Relaxed structures: Au2BrI

In Au2BrI, one Au atom in 16 (6-fold site) was replaced by Co or Zn. All runs used one cell of 32 atoms, in which the atoms and the lattice relaxed.

Au2BrI (Cmme), relaxed in r2SCAN+rVV10:
{"group": "Cmme", "cell": {"a": 5.904, "b": 6.01, "c": 13.346}, "sites": [["Au", "4c", 0, 0, 0], ["Au", "4f", 0.25, 0.25, 0.5], ["Br", "4g", 0, 0.25, 0.1472], ["I", "4g", 0, 0.25, 0.6635]]}

Au2BrI (Cmme), relaxed in HSE06+D3(BJ):
{"group": "Cmme", "cell": {"a": 6.044, "b": 6.133, "c": 12.508}, "sites": [["Au", "4c", 0, 0, 0], ["Au", "4f", 0.25, 0.25, 0.5], ["Br", "4g", 0, 0.25, 0.152], ["I", "4g", 0, 0.25, 0.6692]]}

Co substituting for Au (6-fold site) in Au2BrI (Cmme), 1 in 16, spin-polarized, relaxed in r2SCAN+D3(BJ):
{"group": "C2/m", "cell": {"a": 11.861, "b": 12.026, "c": 14.587, "beta": 113.89}, "sites": [["Au", "2d", 0, 0.5, 0.5], ["Au", "4f", 0.25, 0.25, 0.5], ["Au", "4h", 0, 0.2427, 0.5], ["Au", "4i", 0.2344, 0, 0.5039], ["Au", "8j", 0.1247, 0.3747, 0.9997], ["Au", "8j", 0.1251, 0.1248, 0.9999], ["Br", "4i", 0.1972, 0.5, 0.1467], ["Br", "4i", 0.1986, 0, 0.1472], ["Br", "8j", 0.0514, 0.2497, 0.8525], ["Co", "2c", 0, 0, 0.5], ["I", "4i", 0.0308, 0, 0.3385], ["I", "4i", 0.0506, 0.5, 0.3415], ["I", "8j", 0.2066, 0.2562, 0.6629]]}

Co substituting for Au (6-fold site) in Au2BrI (Cmme), 1 in 16, spin-polarized, relaxed in rVV10:
{"group": "C2/m", "cell": {"a": 12.038, "b": 12.207, "c": 14.462, "beta": 114.38}, "sites": [["Au", "2d", 0, 0.5, 0.5], ["Au", "4f", 0.25, 0.25, 0.5], ["Au", "4h", 0, 0.2412, 0.5], ["Au", "4i", 0.2345, 0, 0.5051], ["Au", "8j", 0.1247, 0.3745, 0.9996], ["Au", "8j", 0.1251, 0.1248, 0], ["Br", "4i", 0.1996, 0.5, 0.1522], ["Br", "4i", 0.2011, 0, 0.1532], ["Br", "8j", 0.0487, 0.2494, 0.8467], ["Co", "2c", 0, 0, 0.5], ["I", "4i", 0.0265, 0, 0.3347], ["I", "4i", 0.0473, 0.5, 0.3355], ["I", "8j", 0.2098, 0.2578, 0.6689]]}

Co substituting for Au (6-fold site) in Au2BrI (Cmme), 1 in 16, spin-polarized, relaxed in r2SCAN+rVV10:
{"group": "C2/m", "cell": {"a": 11.775, "b": 11.916, "c": 14.628, "beta": 113.64}, "sites": [["Au", "2d", 0, 0.5, 0.5], ["Au", "4f", 0.25, 0.25, 0.5], ["Au", "4h", 0, 0.2426, 0.5], ["Au", "4i", 0.2356, 0, 0.5037], ["Au", "8j", 0.1248, 0.3748, 0.9998], ["Au", "8j", 0.125, 0.1249, 0.9998], ["Br", "4i", 0.1976, 0.5, 0.1473], ["Br", "4i", 0.1987, 0, 0.1476], ["Br", "8j", 0.0513, 0.2498, 0.8521], ["Co", "2c", 0, 0, 0.5], ["I", "4i", 0.0313, 0, 0.3387], ["I", "4i", 0.0498, 0.5, 0.3409], ["I", "8j", 0.2068, 0.2564, 0.6631]]}

Co substituting for Au (6-fold site) in Au2BrI (Cmme), 1 in 16, spin-polarized, relaxed in HSE06+D3(BJ):
{"group": "C2/m", "cell": {"a": 12.025, "b": 12.17, "c": 13.951, "beta": 115.49}, "sites": [["Au", "2d", 0, 0.5, 0.5], ["Au", "4f", 0.25, 0.25, 0.5], ["Au", "4h", 0, 0.2449, 0.5], ["Au", "4i", 0.2393, 0, 0.5043], ["Au", "8j", 0.1245, 0.3746, 0.9992], ["Au", "8j", 0.1252, 0.1247, 0.0001], ["Br", "4i", 0.1995, 0.5, 0.1509], ["Br", "4i", 0.2013, 0, 0.1525], ["Br", "8j", 0.0488, 0.2491, 0.8476], ["Co", "2c", 0, 0, 0.5], ["I", "4i", 0.0323, 0, 0.3337], ["I", "4i", 0.0448, 0.5, 0.3341], ["I", "8j", 0.2093, 0.2524, 0.6686]]}
